Relaxed structures: SrPd4Si

One point defect at a time was put into SrPd4Si: Sr vacancy; Sr interstitial. The perfect cell has 24 atoms. Its lattice was held, and the atoms relaxed.

SrPd4Si (Pmma), relaxed in r2SCAN:
{"group": "Pmma", "cell": {"a": 7.895, "b": 3.823, "c": 7.159}, "sites": [["Pd", "2a", 0, 0, 0], ["Pd", "2f", 0.25, 0.5, 0.0442], ["Pd", "4j", 0.0698, 0.5, 0.7097], ["Si", "2e", 0.25, 0, 0.8128], ["Sr", "2e", 0.25, 0, 0.3761]]}

SrPd4Si (Pmma), relaxed in PBEsol:
{"group": "Pmma", "cell": {"a": 7.829, "b": 3.789, "c": 7.083}, "sites": [["Pd", "2a", 0, 0, 0], ["Pd", "2f", 0.25, 0.5, 0.0454], ["Pd", "4j", 0.0677, 0.5, 0.7086], ["Si", "2e", 0.25, 0, 0.8106], ["Sr", "2e", 0.25, 0, 0.3761]]}

A neutral Sr vacancy in SrPd4Si (Pmma), 24-atom cell, relaxed in r2SCAN:
23
Lattice="0 -7.6455 0 7.895 0 0 0 3.8228 7.1589" pbc="T T T"
Pd 0.078 -3.823 0.021
Pd 3.869 -3.823 0.021
Pd 1.974 -5.816 0.374
Pd 1.974 -1.83 0.374
Si 5.921 -3.823 1.318
Si 5.921 0 1.345
Pd 4.499 -5.736 2.068
Pd 7.344 -5.736 2.068
Pd 4.499 -1.91 2.068
Pd 7.344 -1.91 2.068
Sr 1.974 -3.823 2.713
Sr 5.921 -3.823 4.453
Sr 5.921 0 4.45
Pd 0.559 -1.923 5.112
Pd 3.389 -1.923 5.112
Pd 0.559 1.923 5.112
Pd 3.389 1.923 5.112
Si 1.974 0 5.671
Si 1.974 -3.823 5.861
Pd 5.921 -1.867 6.828
Pd 5.921 1.867 6.828
Pd 4.003 -3.823 7.122
Pd 7.839 -3.823 7.122

A neutral Sr vacancy in SrPd4Si (Pmma), 24-atom cell, relaxed in PBEsol:
23
Lattice="0 -7.5775 0 7.8288 0 0 0 3.7887 7.0828" pbc="T T T"
Pd 0.076 -3.789 0.018
Pd 3.838 -3.789 0.018
Pd 1.957 -5.762 0.374
Pd 1.957 -1.816 0.374
Si 5.872 -3.789 1.319
Si 5.872 0 1.352
Pd 4.443 -5.688 2.059
Pd 7.3 -5.688 2.059
Pd 4.443 -1.89 2.059
Pd 7.3 -1.89 2.059
Sr 1.957 -3.789 2.678
Sr 5.872 -3.789 4.408
Sr 5.872 0 4.411
Pd 0.539 -1.908 5.042
Pd 3.375 -1.908 5.042
Pd 0.539 1.908 5.042
Pd 3.375 1.908 5.042
Si 1.957 0 5.583
Si 1.957 -3.789 5.781
Pd 5.872 -1.854 6.752
Pd 5.872 1.854 6.752
Pd 3.964 -3.789 7.055
Pd 7.779 -3.789 7.055

A neutral Sr interstitial in SrPd4Si (Pmma), 24-atom cell, relaxed in r2SCAN:
25
Lattice="0 -7.6455 0 7.895 0 0 0 3.8228 7.1589" pbc="T T T"
Pd 0.016 -4.344 0.103
Pd 0.052 -7.374 0.272
Si 5.787 -4.055 1.137
Si 5.769 0.002 1.272
Pd 4.437 -5.807 2.177
Pd 4.771 -2.049 2.152
Sr 2.331 -0.138 2.162
Pd 7.156 -5.77 2.334
Sr 2.087 -4.166 2.298
Sr 7.64 -2.08 2.565
Pd 3.067 -2.047 4.313
Pd 0.403 0.371 4.273
Sr 5.372 -3.977 4.514
Sr 5.478 0.008 4.635
Pd 2.971 1.742 4.652
Pd 0.137 -4.768 4.761
Pd 0.462 -2.136 5.253
Si 2.06 -3.885 5.725
Si 2.031 -0.27 5.763
Pd 5.645 -2.081 6.827
Pd 1.444 1.762 6.993
Pd 4.002 3.104 6.956
Pd 2.832 -2.074 7.051
Pd 3.897 0.428 7.067
Pd 6.467 1.82 7.053

A neutral Sr interstitial in SrPd4Si (Pmma), 24-atom cell, relaxed in PBEsol:
25
Lattice="0 -7.5775 0 7.8288 0 0 0 3.7887 7.0828" pbc="T T T"
Pd 0.011 -4.33 0.035
Pd 2.555 -5.84 0.061
Pd 0.037 -7.286 0.223
Si 5.757 -4.037 1.093
Si 5.723 0.04 1.25
Pd 4.358 -5.734 2.099
Pd 4.722 -2.043 2.129
Sr 2.348 -0.222 2.228
Pd 7.109 -5.7 2.275
Sr 2.076 -4.036 2.37
Sr 7.528 -2.052 2.481
Pd 0.404 0.355 4.175
Sr 5.386 -4.006 4.422
Pd 3.267 -2.022 4.514
Sr 5.482 0.064 4.555
Pd 2.962 1.729 4.605
Pd 0.15 -4.761 4.724
Pd 0.509 -2.135 5.095
Si 2.048 -3.854 5.688
Si 2.011 -0.261 5.683
Pd 5.483 -2.058 6.655
Pd 6.396 1.809 6.942
Pd 3.961 3.111 6.889
Pd 3.856 0.381 6.987
Pd 1.448 1.742 6.957
